Computed properties of FeAs2O (Pmc21)

The starting structure is a calculated one from the Open Quantum Materials Database.

Method
The geometry is from r2SCAN+D3(BJ) (our DFT code, 500 eV cutoff) under symmetry constraints. Single-point runs followed with the hybrid HSE06+D3(BJ) (VASP). Values from rVV10 (our DFT code) follow a separate relaxation.

Computing times, on virtual CPUs of a shared Intel Xeon server
Method | k-points | One run
r2SCAN+D3(BJ) (our DFT code) | 5×4×4 | 5.4 min on 12 CPUs
rVV10 (our DFT code) | 5×4×4 | 5.9 min on 4 CPUs
r2SCAN+rVV10 (our DFT code) | 5×4×4 | 2.2 min on 4 CPUs
M08-HX (VASP) | 3×2×2 | not given
HSE06+D3(BJ) (VASP) | 3×2×2 | not given
PBEsol+DMFT (w2dynamics) | 10×6×6 | not given
One run is the wall time to compute the 16-atom cell from scratch, at fixed geometry with those k-points, plus any analysis of its bands, orbitals and charges, which differs between methods. DMFT's k-points and times are for primitive cells, which can have fewer atoms, and one run covers its bands and all the iterations of its loop.

Bulk FeAs2O was computed with one antiparallel order, which can lower its symmetry. At its relaxed geometry under rVV10, the parallel order ends about 160 meV per magnetic atom higher, and no other order was tried.

Structure
{"space_group": "Pmc21 (No. 26)", "abc_angstrom": [3.5, 7.386, 5.88], "angles": [90, 90, 90], "sites": [["O", "2b", 0.5, 0.2328, 0.8855], ["Fe", "2a", 0, 0.1711, 0.9986], ["As", "2a", 0, 0.1645, 0.4207], ["As", "2b", 0.5, 0.6571, 0.1001]]}

Properties
Method | Band gap (eV) | Formation energy (eV/atom) | Volume per atom (Å³) | Harmonic-mean electron mass (m_e)
r2SCAN+D3(BJ) | 0.50 | −0.451 | 19.00 | 0.520
HSE06+D3(BJ) | 1.53 | n/a | n/a | n/a
rVV10 | 0.14 | −0.334 | 19.43 | n/a

In r2SCAN+D3(BJ) the valence edge is mainly Fe d. M08-HX typically makes a semiconductor's gap 2.1 eV too wide. The hybrid M08-HX in the program VASP disagrees on the band gap, giving 3.89 eV. Local-orbital LDA in the program CP2K has no result, as it didn't converge within the allowed steps. The machine-learned potential CHGNet 0.3.0+D3(BJ) has no result, as it relaxes the parent to another structure. Dynamical mean-field theory (PBEsol+DMFT in w2dynamics; U = 7.2 eV and J = 0.82 eV on Fe d; a static U of 2 eV on As p and 8 eV on O p) describes the paramagnet at 600 K. Such results depend on U and J, and a gap is typically 0.6 eV off. The paramagnet is an insulator, whose states are 74% Fe d just below the gap and 41% just above. It has a gap of about 0.7 eV and unscreened d moments of up to 3.8 μB.

Stability
At 0 K, r2SCAN+D3(BJ) finds no imaginary vibration at the zone centre, though rVV10 finds it unstable against strain.